Relaxed structures: Nb4AsP3

The P and As atoms of Nb4AsP3 were arranged in different patterns on the sites that they share. All patterns used one cell of 16 atoms with 8 of these sites, and the atoms and the lattice relaxed.

Nb4AsP3 (Cc), Cc order with 38% unlike pairs, relaxed in PBE:
{"group": "Cc", "cell": {"a": 9.56, "b": 9.56, "c": 6.227, "beta": 112.52}, "sites": [["As", "4a", 0.0234, 0.0624, 0.3371], ["Nb", "4a", 0.0663, 0.316, 0.5048], ["Nb", "4a", 0.0664, 0.1937, 0.9995], ["Nb", "4a", 0.3084, 0.4355, 0.0004], ["Nb", "4a", 0.3189, 0.063, 0.5036], ["P", "4a", 0.0227, 0.4385, 0.8356], ["P", "4a", 0.2741, 0.3128, 0.3386], ["P", "4a", 0.2749, 0.187, 0.8379]]}
